Computed properties of Y4In4AlGaN10 (P2/m)

Y4In4AlGaN10 was derived from Y2Sc2AlN5 (R-3m; itself made from ScN by substitution) by replacing Sc by In, then replacing 50% of the Al by Ga in an ordered pattern.

How was it computed?
The geometry is from PBEsol (VASP, 520 eV cutoff) under symmetry constraints. Single-point runs followed with the hybrid HSEsol (VASP). Values from the machine-learned potential SevenNet-0+D3(BJ) follow a separate relaxation.

Computing times, on virtual CPUs of a shared server
Method | k-points | One run
PBEsol (VASP) | 6×4×2 | 2.1 min on 6 CPUs
MS2 (VASP) | 6×4×2 | 5.4 min on 8 CPUs
HSEsol (VASP) | 4×2×1 | 5.1 min on 12 CPUs
SevenNet-0+D3(BJ) | n/a | under 1 s on 1 CPU
One run is the wall time to compute the 20-atom cell from scratch, at fixed geometry with those k-points, plus any analysis of its bands, orbitals and charges, which differs between methods.

The HSEsol k-mesh misses a band edge, which was reached by a step of 0.14 eV along the PBEsol bands.

What does the calculation predict?
Property | Method and value
Band gap (eV) | PBEsol gives 1.35, HSEsol gives 2.44
Formation energy (eV/atom) | PBEsol gives −0.784, SevenNet-0+D3(BJ) gives −0.806
Volume per atom (Å³) | PBEsol gives 12.50, SevenNet-0+D3(BJ) gives 12.60
Bulk modulus (GPa) | SevenNet-0+D3(BJ) gives 163

In PBEsol the gap is indirect; the valence edge is mainly N p; the conduction edge is mainly N s and In s.

What is known of its stability?
At 0 K, SevenNet-0+D3(BJ) finds no imaginary vibration in a supercell of 40 atoms.

Where are the atoms?
data_Y4In4AlGaN10
_symmetry_space_group_name_H-M 'P2/m'
_symmetry_Int_Tables_number 10
_cell_length_a 5.746
_cell_length_b 3.319
_cell_length_c 13.246
_cell_angle_alpha 90
_cell_angle_beta 98.27
_cell_angle_gamma 90
loop_
_atom_site_label
_atom_site_fract_x
_atom_site_fract_y
_atom_site_fract_z
N1 0.0974 0 0.2952
N2 0.5998 0.5 0.296
N3 0.6887 0 0.0863
N4 0.2032 0.5 0.0858
N5 0 0.5 0.5
N6 0.5 0 0.5
Ga1 0 0 0
Al1 0.5 0.5 0
In1 0.2004 0 0.6024
In2 0.299 0.5 0.3979
Y1 0.1029 0.5 0.8099
Y2 0.3979 0 0.1929